Relaxed structures: Sc2Nb2AuAg

The Sc and Nb atoms of Sc2Nb2AuAg were arranged in different patterns on the sites that they share. All patterns used one cell of 12 atoms with 8 of these sites, and the atoms and the lattice relaxed.

Sc2Nb2AuAg (P1), Cm order, relaxed in PBE:
12
Lattice="0.0004 -6.0461 -0.0011 6.5195 -1.5119 0.2794 -1.644 3.0242 5.8043" pbc="T T T"
Nb 4.093 -6.046 1.174
Nb 4.093 -3.023 1.175
Sc 1.596 -4.534 2.036
Sc 1.595 -1.511 2.036
Au 5.683 -4.535 3.175
Au 5.683 -1.512 3.176
Nb 3.306 -3.022 4.052
Nb 3.306 0.001 4.053
Sc 0.805 -1.511 4.915
Sc 0.805 1.512 4.916
Ag 4.843 -1.511 6.076
Ag 4.843 1.512 6.076

Sc2Nb2AuAg (P-1), C2/m order, relaxed in PBE:
{"group": "P-1", "cell": {"a": 3.125, "b": 6.303, "c": 6.361, "alpha": 105.06, "beta": 104.22, "gamma": 90.14}, "sites": [["Ag", "1h", 0.5, 0.5, 0.5], ["Au", "1f", 0.5, 0, 0.5], ["Nb", "2i", 0.171, 0.3419, 0.8418], ["Sc", "2i", 0.158, 0.8322, 0.8159]]}
